Relaxed structures: Ga3Al2AsSb4

One point defect at a time was put into Ga3Al2AsSb4: Ga-on-Al antisite (next to 2 As and 2 Sb); Sb vacancy (site 1 of 4). The perfect cell has 50 atoms. Its lattice was held, and the atoms relaxed.

Ga3Al2AsSb4 (Imm2), relaxed in r2SCAN (our DFT code):
{"group": "Imm2", "cell": {"a": 4.293, "b": 4.298, "c": 30.111}, "sites": [["Al", "2a", 0, 0, 0.2001], ["Al", "2a", 0, 0, 0.9941], ["As", "2b", 0, 0.5, 0.4502], ["Ga", "2a", 0, 0, 0.4053], ["Ga", "2a", 0, 0, 0.5969], ["Ga", "2a", 0, 0, 0.8033], ["Sb", "2b", 0, 0.5, 0.0457], ["Sb", "2b", 0, 0.5, 0.2519], ["Sb", "2b", 0, 0.5, 0.6482], ["Sb", "2b", 0, 0.5, 0.8543]]}

Ga3Al2AsSb4 (Imm2), relaxed in LDA (CP2K):
{"group": "Imm2", "cell": {"a": 4.249, "b": 4.252, "c": 29.695}, "sites": [["Al", "2a", 0, 0, 0.2], ["Al", "2a", 0, 0, 0.9943], ["As", "2b", 0, 0.5, 0.4502], ["Ga", "2a", 0, 0, 0.4052], ["Ga", "2a", 0, 0, 0.597], ["Ga", "2a", 0, 0, 0.8032], ["Sb", "2b", 0, 0.5, 0.0458], ["Sb", "2b", 0, 0.5, 0.2518], ["Sb", "2b", 0, 0.5, 0.6483], ["Sb", "2b", 0, 0.5, 0.8541]]}

A neutral Ga-on-Al antisite (next to 2 As and 2 Sb) in Ga3Al2AsSb4 (Imm2), 50-atom cell, relaxed in r2SCAN (our DFT code):
50
Lattice="-8.585 4.2978 0 -4.2925 -8.5957 0 6.4388 2.1489 15.0556" pbc="T T T"
Sb -4.293 -6.445 1.378
Sb -4.293 -2.151 1.376
Sb -8.585 -2.146 1.376
Sb -8.585 2.147 1.378
Sb -4.293 2.149 1.376
Ga -6.44 -6.449 2.917
Ga -10.73 -2.151 2.916
Ga -6.439 -2.149 2.916
Ga -2.147 -2.147 2.916
Ga -6.438 2.151 2.917
Sb -6.438 -4.298 4.461
Sb -2.146 -4.298 4.46
Sb -6.439 0 4.461
Sb -2.147 0 4.463
Sb -6.438 4.298 4.463
Al -4.292 -4.298 6.023
Al 0 -4.298 6.023
Al -4.294 0 6.024
Al 0 0 6.024
Al -4.291 4.298 6.024
Sb -8.585 -2.149 7.585
Sb -4.292 -2.149 7.585
Sb 0.001 -2.149 7.585
Sb -4.293 2.149 7.585
Sb -0.001 2.149 7.585
Ga -2.145 -2.15 9.132
Ga -6.439 -2.149 9.132
Ga 2.147 -2.148 9.133
Ga -2.147 2.148 9.133
Ga 2.145 2.15 9.132
Sb -2.146 -4.298 10.67
Sb -6.439 0 10.667
Sb -2.147 -0.001 10.668
Sb 2.147 0.001 10.668
Sb -2.146 4.298 10.667
Ga 0.002 -4.301 12.207
Ga -4.295 -0.003 12.206
Ga 0 0 12.203
Ga 4.295 0.003 12.206
Ga -0.002 4.301 12.207
As -4.3 -2.149 13.557
As -0.002 -2.149 13.554
As -4.293 2.149 13.553
As 0.002 2.149 13.554
As 4.3 2.149 13.557
Ga -6.439 -2.149 14.907
Al -2.15 -2.148 14.877
Al 2.146 -2.15 14.872
Al -2.146 2.15 14.872
Al 2.15 2.148 14.877

A neutral Ga-on-Al antisite (next to 2 As and 2 Sb) in Ga3Al2AsSb4 (Imm2), 50-atom cell, relaxed in PBEsol (our DFT code):
50
Lattice="-8.5699 4.2887 0 -4.285 -8.5773 0 6.4275 2.1443 14.9768" pbc="T T T"
Sb -4.285 -6.432 1.37
Sb -8.57 -2.142 1.369
Sb -4.285 -2.147 1.369
Sb -8.57 2.144 1.37
Sb -4.285 2.144 1.369
Ga -6.429 -6.435 2.901
Ga -10.712 -2.146 2.9
Ga -6.427 -2.144 2.9
Ga -2.143 -2.142 2.9
Ga -6.426 2.146 2.901
Sb -6.427 -4.288 4.435
Sb -2.142 -4.289 4.435
Sb -6.428 0 4.435
Sb -2.143 0 4.437
Sb -6.427 4.289 4.437
Al -4.285 -4.288 5.992
Al 0 -4.289 5.992
Al -4.286 0 5.992
Al 0 0 5.992
Al -4.284 4.289 5.992
Sb -8.571 -2.144 7.548
Sb -4.284 -2.145 7.548
Sb 0.001 -2.144 7.548
Sb -4.285 2.144 7.548
Sb -0.001 2.144 7.548
Ga -6.427 -2.144 9.085
Ga -2.141 -2.146 9.086
Ga 2.143 -2.143 9.086
Ga -2.143 2.143 9.086
Ga 2.141 2.146 9.086
Sb -2.142 -4.289 10.616
Sb -6.428 0 10.611
Sb -2.144 -0.002 10.613
Sb 2.144 0.002 10.613
Sb -2.142 4.288 10.611
Ga 0.003 -4.291 12.145
Ga -4.288 -0.003 12.144
Ga 0 0 12.141
Ga 4.288 0.003 12.144
Ga -0.003 4.291 12.145
As -4.297 -2.144 13.485
As -0.003 -2.145 13.481
As -4.285 2.144 13.479
As 0.003 2.145 13.481
As 4.297 2.144 13.485
Ga -6.427 -2.144 14.828
Al -2.148 -2.143 14.797
Al 2.142 -2.145 14.792
Al -2.142 2.145 14.792
Al 2.148 2.143 14.797

A neutral Ga-on-Al antisite (next to 2 As and 2 Sb) in Ga3Al2AsSb4 (Imm2), 50-atom cell, relaxed in LDA (CP2K):
50
Lattice="-8.4977 4.2524 0 -4.2488 -8.5048 0 6.3732 2.1262 14.8477" pbc="T T T"
Sb -4.249 -6.377 1.362
Sb -8.498 -2.124 1.36
Sb -4.249 -2.129 1.36
Sb -8.497 2.125 1.362
Sb -4.249 2.126 1.36
Ga -6.374 -6.38 2.879
Ga -10.622 -2.128 2.879
Ga -6.373 -2.126 2.878
Ga -2.125 -2.124 2.879
Ga -6.372 2.128 2.879
Sb -6.373 -4.252 4.402
Sb -2.124 -4.252 4.401
Sb -6.374 0 4.402
Sb -2.125 0 4.403
Sb -6.373 4.252 4.403
Al -4.249 -4.252 5.94
Al 0 -4.253 5.94
Al -4.25 0 5.94
Al 0 0 5.94
Al -4.248 4.252 5.94
Sb -8.498 -2.126 7.478
Sb -4.248 -2.126 7.478
Sb 0.001 -2.126 7.478
Sb -4.249 2.126 7.478
Sb -0.001 2.126 7.478
Ga -6.373 -2.126 9.003
Ga -2.123 -2.127 9.004
Ga 2.125 -2.125 9.004
Ga -2.125 2.125 9.004
Ga 2.123 2.127 9.004
Sb -2.124 -4.252 10.519
Sb -6.373 0 10.516
Sb -2.125 -0.002 10.517
Sb 2.125 0.002 10.517
Sb -2.124 4.252 10.516
Ga 0.003 -4.255 12.033
Ga -4.252 -0.003 12.032
Ga 0 0 12.03
Ga 4.252 0.003 12.032
Ga -0.003 4.255 12.033
As -4.258 -2.126 13.369
As -0.003 -2.127 13.368
As -4.249 2.126 13.366
As 0.003 2.127 13.368
As 4.258 2.126 13.369
Ga -6.373 -2.126 14.705
Al -2.13 -2.125 14.678
Al 2.124 -2.128 14.673
Al -2.124 2.128 14.673
Al 2.13 2.125 14.678

A neutral Sb vacancy (site 1 of 4) in Ga3Al2AsSb4 (Imm2), 50-atom cell, relaxed in r2SCAN (our DFT code):
49
Lattice="-8.585 4.2978 0 -4.2925 -8.5957 0 6.4388 2.1489 15.0556" pbc="T T T"
Sb -4.297 -6.444 1.354
Sb -8.581 -2.152 1.354
Sb -4.303 -2.152 1.378
Sb -8.585 2.149 1.382
Sb -4.282 2.152 1.378
Ga -6.433 -6.445 2.94
Ga -6.444 -2.151 2.94
Ga -10.731 -2.149 2.899
Ga -2.146 -2.149 2.931
Ga -6.439 2.149 2.931
Sb -6.439 -4.298 4.484
Sb -2.123 -4.31 4.453
Sb -6.422 0.009 4.485
Sb -2.163 -0.009 4.485
Sb -6.462 4.31 4.453
Al -4.253 -4.285 6.027
Al -8.571 -0.033 6.05
Al -0.014 0.034 6.05
Al -4.332 4.285 6.027
Al -4.293 0 6.097
Sb -8.503 -2.195 7.62
Sb -4.381 -2.178 7.639
Sb 0 -2.149 7.577
Sb -4.204 2.178 7.639
Sb -0.082 2.195 7.62
Ga -2.146 -6.447 9.016
Ga -2.178 -2.01 9.085
Ga -6.407 2.01 9.085
Ga -6.453 -2.791 9.368
Ga -2.132 2.791 9.368
Sb -2.118 -4.256 10.556
Sb -6.434 -0.226 10.562
Sb 2.118 -0.042 10.556
Sb -2.151 0.226 10.562
Ga 0.043 -4.283 12.125
Ga -4.293 0 12.084
Ga -0.043 -0.015 12.125
Ga -3.998 -4.294 12.354
Ga 3.998 -0.003 12.354
As -4.3 -2.128 13.527
As 0 -2.149 13.5
As -4.285 2.128 13.527
As -0.011 2.132 13.529
As 4.303 2.166 13.529
Al -6.433 -2.165 14.878
Al -2.121 -2.16 14.857
Al 2.121 -2.138 14.857
Al 2.146 2.149 14.885
Al -2.152 2.165 14.878

A neutral Sb vacancy (site 1 of 4) in Ga3Al2AsSb4 (Imm2), 50-atom cell, relaxed in PBEsol (our DFT code):
49
Lattice="-8.5699 4.2887 0 -4.285 -8.5773 0 6.4275 2.1443 14.9768" pbc="T T T"
Sb -4.291 -6.425 1.346
Sb -8.564 -2.152 1.346
Sb -4.295 -2.145 1.37
Sb -8.57 2.144 1.375
Sb -4.275 2.145 1.37
Ga -6.424 -6.43 2.926
Ga -10.712 -2.144 2.881
Ga -6.431 -2.148 2.926
Ga -2.142 -2.147 2.916
Ga -6.428 2.147 2.916
Sb -2.117 -4.305 4.436
Sb -6.453 4.305 4.436
Sb -6.427 -4.289 4.466
Sb -6.406 0.011 4.466
Sb -2.164 -0.011 4.466
Al -4.247 -4.275 6.005
Al -8.55 -0.04 6.025
Al -0.02 0.04 6.025
Al -4.323 4.275 6.005
Al -4.285 0 6.081
Sb 0 -2.144 7.538
Sb -8.465 -2.195 7.603
Sb -4.398 -2.176 7.623
Sb -4.172 2.176 7.623
Sb -0.105 2.195 7.603
Ga -2.142 -6.433 8.96
Ga -2.178 -1.999 9.033
Ga -6.392 1.999 9.033
Ga -6.444 -2.817 9.368
Ga -2.126 2.817 9.368
Sb -2.113 -4.243 10.491
Sb -6.423 -0.243 10.495
Sb 2.113 -0.046 10.491
Sb -2.147 0.243 10.495
Ga -4.285 0 12.019
Ga 0.043 -4.275 12.059
Ga -0.043 -0.014 12.059
Ga -4.031 -4.286 12.248
Ga 4.031 -0.003 12.248
As -4.297 -2.12 13.443
As 0 -2.144 13.419
As -4.273 2.12 13.443
As -0.013 2.125 13.446
As 4.298 2.164 13.446
Al -6.423 -2.156 14.794
Al -2.122 -2.161 14.767
Al 2.122 -2.128 14.767
Al 2.142 2.144 14.791
Al -2.147 2.156 14.794

A neutral Sb vacancy (site 1 of 4) in Ga3Al2AsSb4 (Imm2), 50-atom cell, relaxed in LDA (CP2K):
49
Lattice="-8.4977 4.2524 0 -4.2488 -8.5048 0 6.3732 2.1262 14.8477" pbc="T T T"
Sb -4.252 -6.372 1.337
Sb -8.494 -2.133 1.337
Sb -4.258 -2.126 1.359
Sb -8.498 2.126 1.363
Sb -4.24 2.126 1.359
Ga -6.37 -6.376 2.901
Ga -10.622 -2.126 2.863
Ga -6.376 -2.129 2.901
Ga -2.122 -2.129 2.893
Ga -6.375 2.129 2.893
Sb -6.373 -4.252 4.429
Sb -2.1 -4.268 4.404
Sb -6.352 0.01 4.431
Sb -2.145 -0.01 4.431
Sb -6.397 4.268 4.404
Al -4.213 -4.24 5.953
Al -8.477 -0.04 5.973
Al -4.249 0 6.03
Al -0.021 0.04 5.973
Al -4.285 4.24 5.953
Sb -8.396 -2.179 7.534
Sb 0 -2.126 7.467
Sb -0.101 2.179 7.534
Sb -4.357 -2.16 7.554
Sb -4.14 2.16 7.554
Ga -2.124 -6.379 8.885
Ga -2.156 -1.991 8.954
Ga -6.341 1.991 8.954
Ga -6.389 -2.779 9.29
Ga -2.109 2.779 9.29
Sb -2.096 -4.21 10.402
Sb -6.369 -0.23 10.406
Sb 2.096 -0.043 10.402
Sb -2.129 0.23 10.406
Ga -4.249 0 11.917
Ga 0.042 -4.239 11.956
Ga -0.042 -0.013 11.956
Ga -4.036 -4.249 12.106
Ga 4.036 -0.003 12.106
As -4.263 -2.105 13.326
As 0 -2.126 13.31
As -4.235 2.105 13.326
As -0.015 2.11 13.33
As 4.264 2.143 13.33
Al -2.107 -2.143 14.648
Al 2.107 -2.11 14.648
Al -6.369 -2.137 14.672
Al -2.129 2.137 14.672
Al 2.124 2.126 14.666
